Relaxed structures: Pb2Bi2S5

The Pb and Bi atoms of Pb2Bi2S5 were arranged in different patterns on the sites that they share. All patterns used one cell of 18 atoms with 8 of these sites, and the atoms and the lattice relaxed.

Pb2Bi2S5 (P-3m1), P-3m1 order with 29% unlike pairs, relaxed in rev-vdW-DF2 (VASP):
{"group": "P-3m1", "cell": {"a": 4.107, "c": 16.166}, "sites": [["Bi", "2c", 0, 0, 0.3334], ["Pb", "2d", "1/3", "2/3", 0.8898], ["S", "1a", 0, 0, 0], ["S", "2d", "1/3", "2/3", 0.2193], ["S", "2d", "1/3", "2/3", 0.5801]]}

Pb2Bi2S5 (P3m1), P3m1 order with 21% unlike pairs, relaxed in rev-vdW-DF2 (VASP):
{"group": "P3m1", "cell": {"a": 4.121, "c": 31.753}, "sites": [["Bi", "1a", 0, 0, 0.1728], ["Bi", "1a", 0, 0, 0.6689], ["Bi", "1a", 0, 0, 0.8297], ["Bi", "1c", "2/3", "1/3", 0.9439], ["Pb", "1a", 0, 0, 0.327], ["Pb", "1b", "1/3", "2/3", 0.0589], ["Pb", "1b", "1/3", "2/3", 0.5542], ["Pb", "1c", "2/3", "1/3", 0.4412], ["S", "1a", 0, 0, 0.5033], ["S", "1a", 0, 0, 0.9935], ["S", "1b", "1/3", "2/3", 0.2151], ["S", "1b", "1/3", "2/3", 0.3921], ["S", "1b", "1/3", "2/3", 0.715], ["S", "1b", "1/3", "2/3", 0.8932], ["S", "1c", "2/3", "1/3", 0.1078], ["S", "1c", "2/3", "1/3", 0.2811], ["S", "1c", "2/3", "1/3", 0.615], ["S", "1c", "2/3", "1/3", 0.7874]]}
